Relaxed structures: InGaSeTe

In InGaSeTe, every In atom was replaced by Ag, Au or Tl. Each began in the structure of InGaSeTe, and the atoms and the lattice relaxed within its symmetry.

AuGaSeTe (R3m), unstable to distortion according to a learned potential, relaxed in PBE+D3(BJ) (VASP) (doubtful):
{"group": "R3m", "cell": {"a": 3.762, "c": 24.505}, "sites": [["Au", "3a", 0, 0, 0.8978], ["Ga", "3a", 0, 0, 0.9981], ["Se", "3a", 0, 0, 0.3824], ["Te", "3a", 0, 0, 0.164]]}

AgGaSeTe (R3m), held on the lattice of InGaSeTe, relaxed in PBE+D3(BJ) (VASP) (doubtful):
{"group": "R3m", "cell": {"a": 4.052, "c": 25.005}, "sites": [["Ag", "3a", 0, 0, 0.8954], ["Ga", "3a", 0, 0, 0.9981], ["Se", "3a", 0, 0, 0.3756], ["Te", "3a", 0, 0, 0.1732]]}
